Computed properties of Nb2PbO6 (C2/c)

This crystal was modelled from Ta2SnO6 (Cc) by replacing Ta by Nb, then replacing Sn by Pb.

How was it computed?
We optimised the atoms and lattice with plane-wave r2SCAN in VASP, keeping the symmetry. We then ran G0W0@HSE06 (VASP) on the result. For comparison we relaxed it with PBEsol (VASP).

Computing times, on virtual CPUs of a shared Intel Xeon server
Method | k-points | One run
r2SCAN (VASP) | 7×7×6 | not given
r2SCAN (GPAW) | 7×7×6 | 76 min on 8 CPUs
PBEsol (VASP) | 7×7×6 | not given
HSE06 (VASP) | 3×3×3 | not given
G0W0@HSE06 (VASP) | 2×2×2 | not given
evGW0@r2SCAN (VASP) | 2×2×2 | not given
One run is the wall time to compute the 18-atom cell from scratch, at fixed geometry with those k-points, plus any analysis of its bands, orbitals and charges, which differs between methods. Semilocal runs correct the energies, forces and stresses of HSE06 (VASP) for a coarse k-mesh, and a single run's time leaves them out.

The G0W0@HSE06 k-mesh misses a band edge, which was reached by a step of 0.10 eV along the r2SCAN bands. Spin-orbit coupling is left out of the properties listed below, though the crystal holds Pb.

Where are the atoms?
data_Nb2PbO6
_symmetry_space_group_name_H-M 'C2/c'
_symmetry_Int_Tables_number 15
_cell_length_a 17.163
_cell_length_b 4.924
_cell_length_c 5.628
_cell_angle_alpha 90
_cell_angle_beta 90.82
_cell_angle_gamma 90
loop_
_atom_site_label
_atom_site_fract_x
_atom_site_fract_y
_atom_site_fract_z
O1 0.0747 0.5897 0.1
O2 0.3581 0.4598 0.069
O3 0.2804 0.0578 0.6449
Pb1 0 0.2451 0.25
Nb1 0.3295 0.2411 0.3195

Nb has 6 O at 1.85 to 2.22 Å; Pb has 4 O at 2.29 to 2.47 Å.

What does the calculation predict?
Property | r2SCAN | G0W0@HSE06 | PBEsol
Band gap (eV) | 3.22 | 4.62 | 2.79
Formation energy (eV/atom) | −2.664 | n/a | −2.483
Volume per atom (Å³) | 13.21 | n/a | 13.04
Harmonic-mean electron mass (m_e) | 2.016 | n/a | 1.707

In r2SCAN the gap is nearly direct; the valence edge is mainly O p and Pb s; the conduction edge is mainly Nb d. The self-consistent evGW0@r2SCAN in the program VASP gives a band gap of 4.43 eV.

What is known of its stability?
At 0 K, the machine-learned potential MACE-MPA-0 finds no imaginary vibration in a supercell of 36 atoms.